Relaxed structures: ScInAlN3

In ScInAlN3, every Sc atom was replaced by Ga or Y. Each began in the structure of ScInAlN3, and the atoms and the lattice relaxed within its symmetry.

GaInAlN3 (Imm2), held on the lattice of ScInAlN3, relaxed in PBEsol (VASP):
{"group": "Imm2", "cell": {"a": 3.102, "b": 4.478, "c": 9.312}, "sites": [["Al", "2a", 0, 0, 0.6644], ["Ga", "2a", 0, 0, 0.0062], ["In", "2a", 0, 0, 0.3362], ["N", "2b", 0, 0.5, 0.0183], ["N", "2b", 0, 0.5, 0.3236], ["N", "2b", 0, 0.5, 0.6514]]}
